Relaxed structures: InGaP2

A uniaxial stress strained InGaP2 along [0001]. Positive strain is tensile. The atoms and the rest of the lattice relaxed, so that the only stress is the imposed one.

InGaP2 (P3m1), relaxed in PW91 (GPAW):
{"group": "P3m1", "cell": {"a": 4.047, "c": 6.681}, "sites": [["Ga", "1a", 0, 0, 0.0007], ["In", "1b", "1/3", "2/3", 0.5019], ["P", "1a", 0, 0, 0.36], ["P", "1b", "1/3", "2/3", 0.8874]]}

InGaP2 (P3m1), relaxed in LAK (VASP):
{"group": "P3m1", "cell": {"a": 4.056, "c": 6.692}, "sites": [["Ga", "1a", 0, 0, 0.0003], ["In", "1b", "1/3", "2/3", 0.5016], ["P", "1a", 0, 0, 0.3589], ["P", "1b", "1/3", "2/3", 0.8893]]}

InGaP2 (P3m1), +1.2% uniaxial strain along [0001], relaxed in PBEsol (Quantum ESPRESSO):
{"group": "P3m1", "cell": {"a": 3.973, "c": 6.67}, "sites": [["Ga", "1a", 0, 0, 0.0013], ["In", "1b", "1/3", "2/3", 0.5041], ["P", "1a", 0, 0, 0.3568], ["P", "1b", "1/3", "2/3", 0.8878]]}

InGaP2 (P3m1), +1.2% uniaxial strain along [0001], relaxed in PW91 (GPAW):
{"group": "P3m1", "cell": {"a": 4.038, "c": 6.761}, "sites": [["Ga", "1a", 0, 0, 0.0016], ["In", "1b", "1/3", "2/3", 0.5029], ["P", "1a", 0, 0, 0.359], ["P", "1b", "1/3", "2/3", 0.8865]]}

InGaP2 (P3m1), +1.2% uniaxial strain along [0001], relaxed in LAK (VASP):
{"group": "P3m1", "cell": {"a": 4.048, "c": 6.772}, "sites": [["Ga", "1a", 0, 0, 0.002], ["In", "1b", "1/3", "2/3", 0.5023], ["P", "1a", 0, 0, 0.3576], ["P", "1b", "1/3", "2/3", 0.888]]}

InGaP2 (P3m1), +2.4% uniaxial strain along [0001], relaxed in PBEsol (Quantum ESPRESSO):
{"group": "P3m1", "cell": {"a": 3.965, "c": 6.75}, "sites": [["Ga", "1a", 0, 0, 0.0023], ["In", "1b", "1/3", "2/3", 0.5049], ["P", "1a", 0, 0, 0.3559], ["P", "1b", "1/3", "2/3", 0.8869]]}

InGaP2 (P3m1), +2.4% uniaxial strain along [0001], relaxed in PW91 (GPAW):
{"group": "P3m1", "cell": {"a": 4.029, "c": 6.841}, "sites": [["Ga", "1a", 0, 0, 0.0025], ["In", "1b", "1/3", "2/3", 0.5037], ["P", "1a", 0, 0, 0.3581], ["P", "1b", "1/3", "2/3", 0.8858]]}

InGaP2 (P3m1), +2.4% uniaxial strain along [0001], relaxed in LAK (VASP):
{"group": "P3m1", "cell": {"a": 4.041, "c": 6.852}, "sites": [["Ga", "1a", 0, 0, 0.0024], ["In", "1b", "1/3", "2/3", 0.5032], ["P", "1a", 0, 0, 0.3569], ["P", "1b", "1/3", "2/3", 0.8875]]}

InGaP2 (P3m1), +3.6% uniaxial strain along [0001], relaxed in PBEsol (Quantum ESPRESSO):
{"group": "P3m1", "cell": {"a": 3.956, "c": 6.829}, "sites": [["Ga", "1a", 0, 0, 0.003], ["In", "1b", "1/3", "2/3", 0.5057], ["P", "1a", 0, 0, 0.355], ["P", "1b", "1/3", "2/3", 0.8862]]}

InGaP2 (P3m1), +3.6% uniaxial strain along [0001], relaxed in PW91 (GPAW):
{"group": "P3m1", "cell": {"a": 4.021, "c": 6.922}, "sites": [["Ga", "1a", 0, 0, 0.0032], ["In", "1b", "1/3", "2/3", 0.5043], ["P", "1a", 0, 0, 0.3573], ["P", "1b", "1/3", "2/3", 0.8852]]}

InGaP2 (P3m1), +3.6% uniaxial strain along [0001], relaxed in LAK (VASP):
{"group": "P3m1", "cell": {"a": 4.034, "c": 6.933}, "sites": [["Ga", "1a", 0, 0, 0.0031], ["In", "1b", "1/3", "2/3", 0.5035], ["P", "1a", 0, 0, 0.3563], ["P", "1b", "1/3", "2/3", 0.8871]]}

InGaP2 (P3m1), +3.6% uniaxial strain along [0001], other dimensions held, relaxed in PBEsol (Quantum ESPRESSO):
{"group": "P3m1", "cell": {"a": 3.984, "c": 6.829}, "sites": [["Ga", "1a", 0, 0, 0.0028], ["In", "1b", "1/3", "2/3", 0.5047], ["P", "1a", 0, 0, 0.3559], ["P", "1b", "1/3", "2/3", 0.8866]]}

InGaP2 (P3m1), +3.6% uniaxial strain along [0001], other dimensions held, relaxed in PW91 (GPAW):
{"group": "P3m1", "cell": {"a": 4.047, "c": 6.922}, "sites": [["Ga", "1a", 0, 0, 0.003], ["In", "1b", "1/3", "2/3", 0.5036], ["P", "1a", 0, 0, 0.358], ["P", "1b", "1/3", "2/3", 0.8855]]}

InGaP2 (P3m1), +3.6% uniaxial strain along [0001], other dimensions held, relaxed in LAK (VASP):
{"group": "P3m1", "cell": {"a": 4.056, "c": 6.933}, "sites": [["Ga", "1a", 0, 0, 0.003], ["In", "1b", "1/3", "2/3", 0.503], ["P", "1a", 0, 0, 0.3568], ["P", "1b", "1/3", "2/3", 0.8872]]}
